Tetragonal BaPtAuGe2 from first principles

This crystal was built from BaPtIrGe2 (I-4m2) by replacing Ir by Au.

We optimised the atoms and lattice with plane-wave r2SCAN in our DFT code, keeping the symmetry. For comparison we relaxed it with the hybrid HSE06 (our DFT code), PBEsol (our DFT code) and the machine-learned potential PET-OMAD-S.

Computing times, on virtual CPUs of a shared AMD EPYC server
Method | k-points | One run
r2SCAN (our DFT code) | 10×10×10 | 87 s on 1 CPU
r2SCAN (GPAW) | 10×10×10 | not given
PBEsol (our DFT code) | 10×10×10 | 54 s on 1 CPU
r2SCAN+SOC (our DFT code) | 10×10×10 | 86 s on 2 CPUs
HSE03+SOC (our DFT code) | 8×8×8 | 3.6 min on 16 CPUs
HSE06 (our DFT code) | 8×8×8 | 64 s on 8 CPUs
PET-OMAD-S | n/a | under 1 s on 1 CPU
One run is the wall time to compute the 5-atom cell from scratch, at fixed geometry with those k-points, plus any analysis of its bands, orbitals and charges, which differs between methods.

The cell's proportions changed by 33% as it relaxed. A machine-learned potential finds that this structure, once disturbed, distorts and gains at least 12 meV per atom. HSE06 tends to make a metal's bands too wide and its moments too large, so a GGA is often nearer to measurement. The density of states is a broadened average over interpolated bands, and can be 20% or more from the value at the Fermi level itself.

The crystal is tetragonal, I-4m2 (No. 119), with a = 4.562 Å, c = 10.866 Å. Its sites are Ge 4e (0, 0, 0.3616); Ba 2a (0, 0, 0); Au 2c (0, 1/2, 1/4); Pt 2d (1/2, 0, 1/4).

At 0 K, PBEsol finds it unstable, with imaginary vibration at the zone centre (down to 43i cm⁻¹).

Property | Method and value
Formation energy (eV/atom) | r2SCAN gives −0.604, HSE06 gives −0.596, PBEsol gives −0.596, PET-OMAD-S gives −0.591
Volume per atom (Å³) | r2SCAN gives 22.61, HSE06 gives 22.37, PBEsol gives 21.73, PET-OMAD-S gives 21.51
Density of states at E_F (states/eV per atom) | r2SCAN gives 0.53, HSE06 gives 0.47, PBEsol gives 0.59
Highest phonon at Γ (cm⁻¹) | HSE06 gives 186, PBEsol gives 187, PET-OMAD-S gives 187

It has no band gap in r2SCAN. It has none in HSE03+SOC or HSE06 either.